Relaxed structures: Cs2Ni3S4

In Cs2Ni3S4, one Ni atom in 12 was replaced by Li or Bi. All runs used one cell of 36 atoms, in which the atoms and the lattice relaxed.

Li substituting for Ni in Cs2Ni3S4 (P63/mmc), 1 in 12, spin-polarized, relaxed in r2SCAN:
{"group": "Amm2", "cell": {"a": 30.548, "b": 5.825, "c": 10.231}, "sites": [["Cs", "4c", 0.0845, 0, 0.3432], ["Cs", "4c", 0.1706, 0, 0.661], ["Cs", "4c", 0.3309, 0, 0.6609], ["Cs", "4c", 0.4202, 0, 0.3344], ["Li", "2a", 0, 0, 0.8444], ["Ni", "2b", 0.5, 0, 0.835], ["Ni", "4c", 0.2512, 0, 0.1605], ["Ni", "4d", 0, 0.2496, 0.0937], ["Ni", "4e", 0.5, 0.2496, 0.0845], ["Ni", "8f", 0.2512, 0.2495, 0.911], ["S", "4c", 0.049, 0, 0.0284], ["S", "4c", 0.049, 0, 0.6595], ["S", "4c", 0.2049, 0, 0.9949], ["S", "4c", 0.2049, 0, 0.3267], ["S", "4c", 0.2975, 0, 0.995], ["S", "4c", 0.2977, 0, 0.3265], ["S", "4c", 0.4536, 0, 0.6689], ["S", "4c", 0.4537, 0, 0.0005]]}

Li substituting for Ni in Cs2Ni3S4 (P63/mmc), 1 in 12, spin-polarized, relaxed in PBEsol:
{"group": "Amm2", "cell": {"a": 30.261, "b": 5.757, "c": 10.116}, "sites": [["Cs", "4c", 0.083, 0, 0.3402], ["Cs", "4c", 0.1725, 0, 0.6623], ["Cs", "4c", 0.33, 0, 0.6628], ["Cs", "4c", 0.4218, 0, 0.3343], ["Li", "2a", 0, 0, 0.8403], ["Ni", "2b", 0.5, 0, 0.8345], ["Ni", "4c", 0.252, 0, 0.1624], ["Ni", "4d", 0, 0.2487, 0.5899], ["Ni", "4e", 0.5, 0.2499, 0.0844], ["Ni", "8f", 0.252, 0.2499, 0.9126], ["S", "4c", 0.049, 0, 0.0253], ["S", "4c", 0.0496, 0, 0.6569], ["S", "4c", 0.2054, 0, 0.3282], ["S", "4c", 0.2057, 0, 0.9967], ["S", "4c", 0.2983, 0, 0.9968], ["S", "4c", 0.2986, 0, 0.3283], ["S", "4c", 0.4534, 0, 0.6686], ["S", "4c", 0.4537, 0, 0.0002]]}

Bi substituting for Ni in Cs2Ni3S4 (P63/mmc), 1 in 12, spin-polarized, relaxed in r2SCAN:
{"group": "Amm2", "cell": {"a": 30.608, "b": 5.822, "c": 10.567}, "sites": [["Bi", "2a", 0, 0, 0.8515], ["Cs", "4c", 0.0892, 0, 0.3496], ["Cs", "4c", 0.175, 0, 0.6545], ["Cs", "4c", 0.3324, 0, 0.654], ["Cs", "4c", 0.4219, 0, 0.3415], ["Ni", "2b", 0.5, 0, 0.8423], ["Ni", "4c", 0.2542, 0, 0.1532], ["Ni", "4d", 0, 0.2499, 0.1011], ["Ni", "4e", 0.5, 0.2497, 0.0919], ["Ni", "8f", 0.2542, 0.2496, 0.9037], ["S", "4c", 0.0525, 0, 0.0592], ["S", "4c", 0.0529, 0, 0.6426], ["S", "4c", 0.2085, 0, 0.3173], ["S", "4c", 0.2085, 0, 0.9897], ["S", "4c", 0.2999, 0, 0.9897], ["S", "4c", 0.3001, 0, 0.3174], ["S", "4c", 0.4541, 0, 0.6782], ["S", "4c", 0.4544, 0, 0.0059]]}

Bi substituting for Ni in Cs2Ni3S4 (P63/mmc), 1 in 12, spin-polarized, relaxed in PBEsol:
{"group": "Amm2", "cell": {"a": 30.137, "b": 5.724, "c": 10.451}, "sites": [["Bi", "2a", 0, 0, 0.854], ["Cs", "4c", 0.0894, 0, 0.3517], ["Cs", "4c", 0.1768, 0, 0.6523], ["Cs", "4c", 0.3315, 0, 0.6522], ["Cs", "4c", 0.4229, 0, 0.3432], ["Ni", "2b", 0.5, 0, 0.8444], ["Ni", "4c", 0.2545, 0, 0.1509], ["Ni", "4d", 0, 0.2427, 0.6013], ["Ni", "4e", 0.5, 0.2498, 0.0942], ["Ni", "8f", 0.2545, 0.2497, 0.9014], ["S", "4c", 0.0531, 0, 0.0626], ["S", "4c", 0.055, 0, 0.6464], ["S", "4c", 0.2084, 0, 0.3146], ["S", "4c", 0.2084, 0, 0.9878], ["S", "4c", 0.3005, 0, 0.9879], ["S", "4c", 0.3008, 0, 0.3147], ["S", "4c", 0.4537, 0, 0.6807], ["S", "4c", 0.454, 0, 0.0076]]}
